Relaxed structures: In2GaP3

In strained In2GaP3, one Ga atom in 5 was replaced by Mg, Ge or Cd. All runs used one cell of 30 atoms, in which the atoms and the lattice normal to the strained plane relaxed.

Mg substituting for Ga in In2GaP3 (I-4m2), under -1% of biaxial strain in the (001) plane (on the ordered crystal's own axes), 1 in 5, relaxed in PBEsol (VASP):
{"group": "I-4", "cell": {"a": 8.956, "c": 17.538}, "sites": [["Ga", "8g", 0.0929, 0.2, 0.2516], ["In", "4f", 0, 0.5, 0.087], ["In", "8g", 0.0994, 0.1989, 0.5876], ["In", "8g", 0.1058, 0.199, 0.9125], ["Mg", "2d", 0, 0.5, 0.75], ["P", "2b", 0, 0, 0.5], ["P", "4e", 0, 0, 0.1752], ["P", "8g", 0.0968, 0.699, 0.9979], ["P", "8g", 0.1054, 0.7125, 0.6735], ["P", "8g", 0.1055, 0.6965, 0.3244]]}

Ge substituting for Ga in In2GaP3 (I-4m2), under -1% of biaxial strain in the (001) plane (on the ordered crystal's own axes), 1 in 5, relaxed in PBEsol (VASP):
{"group": "I-4", "cell": {"a": 8.956, "c": 17.536}, "sites": [["Ga", "8g", 0.0977, 0.2003, 0.2494], ["Ge", "2d", 0, 0.5, 0.75], ["In", "4f", 0, 0.5, 0.0881], ["In", "8g", 0.0993, 0.1994, 0.913], ["In", "8g", 0.1016, 0.1995, 0.5871], ["P", "2b", 0, 0, 0.5], ["P", "4e", 0, 0, 0.1753], ["P", "8g", 0.0998, 0.6993, 0.0003], ["P", "8g", 0.1009, 0.6998, 0.3241], ["P", "8g", 0.1012, 0.7032, 0.6749]]}

Cd substituting for Ga in In2GaP3 (I-4m2), under -1% of biaxial strain in the (001) plane (on the ordered crystal's own axes), 1 in 5, relaxed in PBEsol (VASP):
{"group": "I-4", "cell": {"a": 8.956, "c": 17.544}, "sites": [["Cd", "2d", 0, 0.5, 0.75], ["Ga", "8g", 0.0927, 0.2, 0.2514], ["In", "4f", 0, 0.5, 0.0871], ["In", "8g", 0.1006, 0.1988, 0.5873], ["In", "8g", 0.1053, 0.1984, 0.9126], ["P", "2b", 0, 0, 0.5], ["P", "4e", 0, 0, 0.1753], ["P", "8g", 0.0965, 0.6988, 0.998], ["P", "8g", 0.1055, 0.6965, 0.3244], ["P", "8g", 0.1058, 0.7137, 0.6727]]}
